Relaxed structures: Fe6BGe2

In Fe6BGe2, every B atom was replaced by C, Al or Ga. Each began in the structure of Fe6BGe2, and the atoms and the lattice relaxed within its symmetry.

Fe6BGe2 (P-62m), spin-polarized, relaxed in HSE06 (doubtful):
{"group": "P-62m", "cell": {"a": 6.419, "c": 3.037}, "sites": [["B", "1b", 0, 0, 0.5], ["Fe", "3f", 0, 0.7614, 0], ["Fe", "3g", 0, 0.3603, 0.5], ["Ge", "2c", "1/3", "2/3", 0]]}

Fe6CGe2 (P-62m), spin-polarized, relaxed in r2SCAN:
{"group": "P-62m", "cell": {"a": 6.272, "c": 2.936}, "sites": [["C", "1b", 0, 0, 0.5], ["Fe", "3f", 0, 0.7688, 0], ["Fe", "3g", 0, 0.3774, 0.5], ["Ge", "2c", "1/3", "2/3", 0]]}

Fe6AlGe2 (P-62m), spin-polarized, unstable to distortion according to a learned potential, relaxed in r2SCAN (doubtful):
{"group": "P-62m", "cell": {"a": 7.101, "c": 2.592}, "sites": [["Al", "1b", 0, 0, 0.5], ["Fe", "3f", 0, 0.6945, 0], ["Fe", "3g", 0, 0.3602, 0.5], ["Ge", "2c", "1/3", "2/3", 0]]}

Fe6AlGe2 (P-62m), spin-polarized, unstable to distortion according to a learned potential, relaxed in HSE06 (doubtful):
{"group": "P-62m", "cell": {"a": 7.261, "c": 2.604}, "sites": [["Al", "1b", 0, 0, 0.5], ["Fe", "3f", 0, 0.6969, 0], ["Fe", "3g", 0, 0.3577, 0.5], ["Ge", "2c", "1/3", "2/3", 0]]}

Fe6GaGe2 (P-62m), spin-polarized, relaxed in r2SCAN (doubtful):
{"group": "P-62m", "cell": {"a": 7.103, "c": 2.592}, "sites": [["Fe", "3f", 0, 0.6941, 0], ["Fe", "3g", 0, 0.3608, 0.5], ["Ga", "1b", 0, 0, 0.5], ["Ge", "2c", "1/3", "2/3", 0]]}

Fe6GaGe2 (P-62m), spin-polarized, relaxed in HSE06 (doubtful):
{"group": "P-62m", "cell": {"a": 7.094, "c": 2.793}, "sites": [["Fe", "3f", 0, 0.704, 0], ["Fe", "3g", 0, 0.3804, 0.5], ["Ga", "1b", 0, 0, 0.5], ["Ge", "2c", "1/3", "2/3", 0]]}
